Relaxed structures: RuSi

Films of RuSi with (001) faces were cut to different thicknesses. Each has the bulk's composition, and bare surfaces. The in-plane lattice was held at the bulk's, and all atoms relaxed.

The (001) surface of RuSi (P213), 11.7 Å film, relaxed in PBEsol (VASP):
20
Lattice="4.6901 0 0 0 4.6901 0 0 0 23.4916" pbc="T T F"
Si 3.045 3.115 6.738
Ru 0.714 3.886 6.704
Si 0.714 1.55 7.379
Ru 2.988 0.707 7.618
Ru 4.042 2.949 8.939
Si 1.605 3.916 8.93
Si 3.924 0.725 9.817
Ru 1.718 1.722 9.967
Ru 0.635 4.073 11.189
Si 3.093 3.101 11.327
Si 0.748 1.589 12.164
Ru 2.98 0.617 12.303
Ru 4.063 2.968 13.525
Si 1.579 3.965 13.674
Si 3.95 0.775 14.562
Ru 1.697 1.742 14.553
Ru 0.643 3.983 15.874
Si 3.059 3.14 16.113
Ru 3.059 0.804 16.788
Si 0.7 1.575 16.753
